Relaxed structures: Bi3SbTe6

Sheets with different numbers of (001) layers were taken from layered Bi3SbTe6, stacked as in the bulk. Indices refer to the conventional cell of the ordered crystal (Pm). On the hexagonal axes of the simpler crystal in which Sb and Bi aren't told apart, (001) is of the type {0001}. Each sheet stands free in vacuum, and its atoms and in-plane lattice relaxed.

Bi3SbTe6 (Pm), relaxed in PBE+D3(BJ) (VASP):
{"group": "Pm", "cell": {"a": 7.547, "b": 4.345, "c": 10.521, "beta": 103.37}, "sites": [["Bi", "1a", 0.3959, 0, 0.1958], ["Bi", "1a", 0.6016, 0, 0.7993], ["Bi", "1b", 0.104, 0.5, 0.808], ["Sb", "1b", 0.8998, 0.5, 0.1982], ["Te", "1a", 0.2131, 0, 0.6354], ["Te", "1a", 0.7915, 0, 0.3618], ["Te", "1a", 0.9973, 0, 0.0049], ["Te", "1b", 0.2762, 0.5, 0.3648], ["Te", "1b", 0.5043, 0.5, 0.0014], ["Te", "1b", 0.7162, 0.5, 0.6304]]}
